Monoclinic InAl3P2Sb2 from first principles

InAl3P2Sb2 was derived from InGa3P2Sb2 (C2; itself made from GaP by substitution) by replacing Ga by Al.

How was it computed?
r2SCAN: meta-GGA DFT (VASP), gave the structure
HSE06: hybrid DFT (VASP), at the r2SCAN geometry
PBEsol: plane-wave DFT (VASP), relaxed for itself

Computing times, on virtual CPUs of a shared Intel Xeon server
Method | k-points | One run
r2SCAN (VASP) | 5×5×5 | not given
PBEsol (VASP) | 5×5×5 | not given
MS2 (GPAW) | 5×5×5 | 13 min on 2 CPUs
DD-RSH-CAM (VASP) | 3×3×3 | not given
HSE06 (VASP) | 3×3×3 | not given
One run is the wall time to compute the 8-atom cell from scratch, at fixed geometry with those k-points, plus any analysis of its bands, orbitals and charges, which differs between methods. One run of DD-RSH-CAM (VASP) leaves out the run for its permittivity. Semilocal runs correct the energies, forces and stresses of HSE06 (VASP) for a coarse k-mesh, and a single run's time leaves them out.

Spin-orbit coupling is left out of the properties listed below, though the crystal holds Sb. The formation energy's elemental references include orthorhombic P. The hardness isn't simulated, but is estimated as 0.151 times the shear modulus, by Teter's empirical rule. In tests on known covalent crystals, that was typically within 20% of the measured hardness, and at times 50% off. It leaves out the hardening of real samples by alloying, dopants and other defects. The HSE06 k-mesh is coarse, which can put its gap about 0.05 eV off.

Where are the atoms?
The crystal is monoclinic, C2 (No. 5), with a = 13.099 Å, b = 5.919 Å, c = 5.933 Å, β = 116.3°. Its sites are P 4c (0.1304, 0.489, 0.394); Al 4c (0.2498, 0.247, 0.288), 2b (0, 0.287, 1/2); In 2a (0, 0.715, 0); Sb 4c (0.1298, 0.013, 0.869).

What does the calculation predict?
Property | r2SCAN | HSE06 | PBEsol
Band gap (eV) | 1.43 | 1.77 | 1.09
Formation energy (eV/atom) | −0.415 | n/a | −0.262
Volume per atom (Å³) | 25.78 | n/a | 25.59
Bulk modulus (GPa) | 67 | n/a | 65
Vickers hardness estimate (GPa) | 5.7 | n/a | 5.0

In r2SCAN the gap is indirect; the valence edge is mainly Sb p and P p.

What is known of its stability?
At 0 K, PBEsol finds no imaginary vibration at the zone centre.